La2PtGe (Amm2)

La2PtGe was modelled from La2RhGe (Amm2) by replacing Rh by Pt.

Method
Structure relaxed by PBEsol in our DFT code. Relaxed separately: the hybrid HSE06 (our DFT code).

Computing times, on virtual CPUs of a shared AMD EPYC server
Method | k-points | One run
PBEsol (our DFT code) | 9×9×9 | 43 s on 1 CPU
r2SCAN (our DFT code) | 9×9×9 | 80 s on 1 CPU
rMS-RPBEl (VASP) | 9×9×9 | not given
HSE06 (our DFT code) | 7×7×7 | 52 s on 4 CPUs
HISS (our DFT code) | 7×7×7 | 54 s on 4 CPUs
One run is the wall time to compute the 4-atom cell from scratch, at fixed geometry with those k-points, plus any analysis of its bands, orbitals and charges, which differs between methods.

The plasma energy is the unscreened one, from the bands' slopes on the Fermi surface, which was sampled on a fine grid of its own, and not on the k-mesh. It is not the plasmon's energy, which is shifted by transitions between bands. Among metals that have been measured, Drude fits to optical data mostly come within 10% of such values for simple and noble metals. They are up to about 40% lower for transition metals and their compounds, and lower still for strongly correlated ones. The mean over directions is a root mean square. Spin-orbit coupling can matter with Pt: in tests on metals with 5d elements, it lowered the plasma energy by 5% typically and 17% at most. The resistivity is only the part that phonons cause in a perfect, ordered crystal, by the Boltzmann equation with harmonic phonons and no thermal expansion. In tests, half of 74 compounds measured 1.1 to 2 times r2SCAN's value, or 1.2 to 2.1 times PBEsol's, in part from their defects. A quarter measured more, carbides often several times as much, and a few about a third less than was computed. Spin-orbit coupling is left out, and can matter with Pt: in tests with Ta, W, Re, Ir and Pt, leaving it out put the resistivity 4 to 36% low. The mean over directions is the inverse of the mean conductivity, and is near a polycrystal's value. HSE06 tends to make a metal's bands too wide and its moments too large, so a GGA is often nearer to measurement.

Properties
Property | Method and value
Formation energy (eV/atom) | PBEsol gives −0.969, HSE06 gives −1.120
Volume per atom (Å³) | PBEsol gives 25.32, HSE06 gives 26.47
Resistivity from phonons at 300 K (mean over directions), in μΩ cm | PBEsol gives 63
Drude plasma energy (mean over directions), in eV | PBEsol gives 2.69

It has no band gap in PBEsol. It has none in HSE06 or HISS either.

Stability
At 0 K, PBEsol finds no imaginary vibration in a supercell of 108 atoms.

Structure
The crystal is orthorhombic (Amm2). Its primitive cell in extended XYZ format, in Å:
4
Lattice="4.3326 0 0 0 2.0987 5.5697 0 -2.0987 5.5697" pbc="T T T"
Ge 2.166 0 4.814
Pt 0 0 3.092
La 0 0 11.129
La 2.166 0 8.031